Computed properties of HfZrTiSiO8 (I-4m2)

This crystal was modelled from Hf2SnSiO8 (I-4m2; itself made from HfSiO4 by substitution) by replacing Sn by Ti, then replacing 50% of the Hf by Zr in an ordered pattern.

Method
The geometry is from PBE (VASP, 520 eV cutoff) under symmetry constraints. Single-point runs followed with the hybrid HSE06 (VASP). Values from the machine-learned potential MACE-MPA-0 follow a separate relaxation.

Computing times, on virtual CPUs of a shared server
Method | k-points | One run
PBE (VASP) | 5×5×5 | not given
r2SCAN (Quantum ESPRESSO) | 5×5×5 | 7.5 min on 8 CPUs
HSE06 (VASP) | 3×3×3 | not given
MACE-MPA-0 | n/a | under 1 s on 1 CPU
One run is the wall time to compute the 12-atom cell from scratch, at fixed geometry with those k-points, plus any analysis of its bands, orbitals and charges, which differs between methods.

Properties
Band gap (eV): PBE gives 3.52, HSE06 gives 5.21
Formation energy (eV/atom): PBE gives −3.180, MACE-MPA-0 gives −3.314
Volume per atom (Å³): PBE gives 11.76, MACE-MPA-0 gives 11.91
Mean static permittivity: PBE gives 18.0
Bulk modulus (GPa): PBE gives 200, MACE-MPA-0 gives 198
Harmonic-mean electron mass (m_e): PBE gives 1.624

In PBE the gap is direct; the valence edge is mainly O p; the conduction edge is mainly Ti d and Zr d.

Stability
At 0 K, PBE finds no imaginary vibration at the zone centre.

Structure
The crystal is tetragonal (I-4m2). Its primitive cell in extended XYZ format, in Å:
12
Lattice="-3.3697 3.1071 3.3697 3.3697 3.1071 -3.3697 -3.3697 -3.1071 -3.3697" pbc="T T T"
O -2.128 1.088 -3.37
O -3.37 2.808 1.292
O -3.37 2.808 -1.292
O -1.241 4.195 0
O 0 2.019 -1.241
O -4.661 0.299 0
O -2.078 0.299 0
O -3.37 -1.088 -2.128
Si 0 3.107 0
Ti -3.37 1.554 0
Zr 0 0 0
Hf 0 1.554 -3.37